Relaxed structures: ZrC

In ZrC, a fraction x of the Zr atoms was replaced by Ti. Every composition used one cell of 8 atoms with 4 of these sites, and the atoms and the lattice relaxed.

Zr3TiC4 (Pm-3m), relaxed in PBEsol (VASP):
{"group": "Pm-3m", "cell": {"a": 4.594}, "sites": [["C", "1b", 0.5, 0.5, 0.5], ["C", "3d", 0, 0, 0.5], ["Ti", "1a", 0, 0, 0], ["Zr", "3c", 0, 0.5, 0.5]]}

Zr3TiC4 (Pm-3m), relaxed in PBE (GPAW):
{"group": "Pm-3m", "cell": {"a": 4.626}, "sites": [["C", "1b", 0.5, 0.5, 0.5], ["C", "3d", 0, 0, 0.5], ["Ti", "1a", 0, 0, 0], ["Zr", "3c", 0, 0.5, 0.5]]}

ZrTi3C4 (Pm-3m), relaxed in PBEsol (VASP):
{"group": "Pm-3m", "cell": {"a": 4.406}, "sites": [["C", "1a", 0, 0, 0], ["C", "3c", 0, 0.5, 0.5], ["Ti", "3d", 0, 0, 0.5], ["Zr", "1b", 0.5, 0.5, 0.5]]}

ZrTi3C4 (Pm-3m), relaxed in PBE (GPAW):
{"group": "Pm-3m", "cell": {"a": 4.443}, "sites": [["C", "1a", 0, 0, 0], ["C", "3c", 0, 0.5, 0.5], ["Ti", "3d", 0, 0, 0.5], ["Zr", "1b", 0.5, 0.5, 0.5]]}
